Relaxed structures: Hf2ZrTiO8

In Hf2ZrTiO8, every Ti atom was replaced by Ge or Nb. Each began in the structure of Hf2ZrTiO8, and the atoms and the lattice relaxed within its symmetry.

Hf2ZrTiO8 (C2/m), relaxed in r2SCAN (VASP):
{"group": "C2/m", "cell": {"a": 9.512, "b": 6.33, "c": 4.787, "beta": 90.03}, "sites": [["Hf", "4f", 0.25, 0.25, 0.5], ["O", "4i", 0.1482, 0.5, 0.6829], ["O", "4i", 0.152, 0, 0.7083], ["O", "8j", 0.0965, 0.2358, 0.1907], ["Ti", "2a", 0, 0, 0], ["Zr", "2b", 0, 0.5, 0]]}

Hf2ZrGeO8 (C2/m), relaxed in r2SCAN (VASP):
{"group": "C2/m", "cell": {"a": 9.368, "b": 6.316, "c": 4.751, "beta": 90.03}, "sites": [["Ge", "2a", 0, 0, 0], ["Hf", "4f", 0.25, 0.25, 0.5], ["O", "4i", 0.145, 0.5, 0.3259], ["O", "4i", 0.1507, 0, 0.2838], ["O", "8j", 0.0957, 0.2283, 0.8131], ["Zr", "2b", 0, 0.5, 0]]}

Hf2ZrGeO8 (C2/m), relaxed in PBEsol (VASP):
{"group": "C2/m", "cell": {"a": 9.367, "b": 6.306, "c": 4.745, "beta": 90.02}, "sites": [["Ge", "2a", 0, 0, 0], ["Hf", "4f", 0.25, 0.25, 0.5], ["O", "4i", 0.145, 0.5, 0.3251], ["O", "4i", 0.1508, 0, 0.285], ["O", "8j", 0.0958, 0.2293, 0.8132], ["Zr", "2b", 0, 0.5, 0]]}

Hf2ZrNbO8 (C2/m), relaxed in PBEsol (VASP):
{"group": "C2/m", "cell": {"a": 9.674, "b": 6.336, "c": 4.811, "beta": 90.36}, "sites": [["Hf", "4f", 0.25, 0.25, 0.5], ["Nb", "2a", 0, 0, 0], ["O", "4i", 0.1523, 0.5, 0.3087], ["O", "4i", 0.1532, 0, 0.293], ["O", "8j", 0.0969, 0.2408, 0.7998], ["Zr", "2b", 0, 0.5, 0]]}
